Relaxed structures: CuGaSi2O6

One point defect at a time was put into CuGaSi2O6: Cu-on-Si antisite (site 1 of 2); Ga-on-Cu antisite; Cu-on-Ga antisite. The perfect cell has 40 atoms. Its lattice was held, and the atoms relaxed.

A neutral Cu-on-Si antisite (site 1 of 2) in CuGaSi2O6 (R3), 40-atom cell, spin-polarized, relaxed in r2SCAN:
{"group": "R3", "cell": {"a": 9.495, "c": 13.629}, "sites": [["Cu", "3a", 0, 0, 0.643], ["Cu", "3a", 0, 0, 0.8497], ["Cu", "9b", 0.0156, 0.5044, 0.6061], ["Ga", "3a", 0, 0, 0.3602], ["Ga", "9b", 0.1673, 0.3382, 0.7], ["O", "9b", 0.0022, 0.6774, 0.4334], ["O", "9b", 0.0056, 0.8188, 0.5718], ["O", "9b", 0.0184, 0.8596, 0.2424], ["O", "9b", 0.0225, 0.1706, 0.0966], ["O", "9b", 0.0338, 0.3607, 0.238], ["O", "9b", 0.1619, 0.4861, 0.0931], ["O", "9b", 0.1657, 0.4845, 0.4248], ["O", "9b", 0.1857, 0.7195, 0.5883], ["Si", "3a", 0, 0, 0.1614], ["Si", "9b", 0.0075, 0.497, 0.1609], ["Si", "9b", 0.1616, 0.8255, 0.1732]]}

A neutral Cu-on-Si antisite (site 1 of 2) in CuGaSi2O6 (R3), 40-atom cell, spin-polarized, relaxed in PBEsol:
{"group": "R3", "cell": {"a": 9.515, "c": 13.643}, "sites": [["Cu", "3a", 0, 0, 0.6424], ["Cu", "3a", 0, 0, 0.8496], ["Cu", "9b", 0.0164, 0.5044, 0.6039], ["Ga", "3a", 0, 0, 0.3606], ["Ga", "9b", 0.167, 0.3383, 0.7004], ["O", "9b", 0.0021, 0.6779, 0.4333], ["O", "9b", 0.0058, 0.8193, 0.5725], ["O", "9b", 0.0178, 0.859, 0.243], ["O", "9b", 0.0231, 0.1708, 0.0967], ["O", "9b", 0.0332, 0.3605, 0.2386], ["O", "9b", 0.1615, 0.4856, 0.0932], ["O", "9b", 0.1674, 0.4857, 0.4244], ["O", "9b", 0.185, 0.7185, 0.5883], ["Si", "3a", 0, 0, 0.162], ["Si", "9b", 0.0073, 0.4972, 0.161], ["Si", "9b", 0.1616, 0.8257, 0.1731]]}

A neutral Ga-on-Cu antisite in CuGaSi2O6 (R3), 40-atom cell, relaxed in r2SCAN:
{"group": "R3", "cell": {"a": 9.495, "c": 13.629}, "sites": [["Cu", "9b", 0.1641, 0.3355, 0.9465], ["Ga", "3a", 0, 0, 0.3595], ["Ga", "3a", 0, 0, 0.6268], ["Ga", "9b", 0.1643, 0.3353, 0.6945], ["O", "9b", 0.0035, 0.7974, 0.5688], ["O", "9b", 0.005, 0.2973, 0.5773], ["O", "9b", 0.008, 0.6671, 0.0932], ["O", "9b", 0.014, 0.1695, 0.0973], ["O", "9b", 0.0295, 0.8692, 0.2415], ["O", "9b", 0.1559, 0.4868, 0.0956], ["O", "9b", 0.1658, 0.005, 0.7728], ["O", "9b", 0.1741, 0.1383, 0.9137], ["Si", "3a", 0, 0, 0.1618], ["Si", "3a", 0, 0, 0.8495], ["Si", "9b", 0.0022, 0.5011, 0.8389], ["Si", "9b", 0.1657, 0.832, 0.4941]]}

A neutral Ga-on-Cu antisite in CuGaSi2O6 (R3), 40-atom cell, relaxed in PBEsol:
{"group": "R3", "cell": {"a": 9.515, "c": 13.643}, "sites": [["Cu", "9b", 0.1639, 0.3356, 0.9444], ["Ga", "3a", 0, 0, 0.3601], ["Ga", "3a", 0, 0, 0.6288], ["Ga", "9b", 0.1653, 0.3365, 0.6953], ["O", "9b", 0.0033, 0.7993, 0.5697], ["O", "9b", 0.0052, 0.2989, 0.5773], ["O", "9b", 0.0096, 0.6678, 0.0936], ["O", "9b", 0.0149, 0.1693, 0.097], ["O", "9b", 0.0284, 0.8679, 0.242], ["O", "9b", 0.1552, 0.486, 0.0955], ["O", "9b", 0.1652, 0.0063, 0.7718], ["O", "9b", 0.1743, 0.1398, 0.9137], ["Si", "3a", 0, 0, 0.1623], ["Si", "3a", 0, 0, 0.8491], ["Si", "9b", 0.0001, 0.5011, 0.1611], ["Si", "9b", 0.002, 0.5011, 0.8385]]}

A neutral Cu-on-Ga antisite in CuGaSi2O6 (R3), 40-atom cell, spin-polarized, relaxed in r2SCAN:
{"group": "R3", "cell": {"a": 9.495, "c": 13.629}, "sites": [["Cu", "3a", 0, 0, 0.3685], ["Cu", "3a", 0, 0, 0.6151], ["Cu", "9b", 0.1734, 0.8239, 0.9604], ["Ga", "9b", 0.0027, 0.5005, 0.361], ["O", "9b", 0.0039, 0.8044, 0.5728], ["O", "9b", 0.0074, 0.167, 0.0948], ["O", "9b", 0.0133, 0.3111, 0.5804], ["O", "9b", 0.0141, 0.6689, 0.0927], ["O", "9b", 0.0338, 0.8678, 0.2361], ["O", "9b", 0.1437, 0.4736, 0.0986], ["O", "9b", 0.161, 0.0101, 0.765], ["O", "9b", 0.1715, 0.1476, 0.908], ["Si", "3a", 0, 0, 0.1618], ["Si", "3a", 0, 0, 0.8432], ["Si", "9b", 0, 0.4948, 0.8405], ["Si", "9b", 0.1656, 0.8304, 0.4935]]}

A neutral Cu-on-Ga antisite in CuGaSi2O6 (R3), 40-atom cell, spin-polarized, relaxed in PBEsol:
{"group": "R3", "cell": {"a": 9.515, "c": 13.643}, "sites": [["Cu", "3a", 0, 0, 0.3681], ["Cu", "3a", 0, 0, 0.6114], ["Cu", "9b", 0.1723, 0.8236, 0.9616], ["Ga", "9b", 0.0025, 0.5008, 0.3611], ["O", "9b", 0.0053, 0.8054, 0.5743], ["O", "9b", 0.0099, 0.1684, 0.0937], ["O", "9b", 0.0104, 0.3114, 0.58], ["O", "9b", 0.0151, 0.6687, 0.0931], ["O", "9b", 0.03, 0.8652, 0.2355], ["O", "9b", 0.1456, 0.4751, 0.099], ["O", "9b", 0.1608, 0.0096, 0.7646], ["O", "9b", 0.1723, 0.1462, 0.9084], ["Si", "3a", 0, 0, 0.1612], ["Si", "3a", 0, 0, 0.843], ["Si", "9b", 0.0001, 0.4963, 0.8402], ["Si", "9b", 0.1674, 0.832, 0.4939]]}
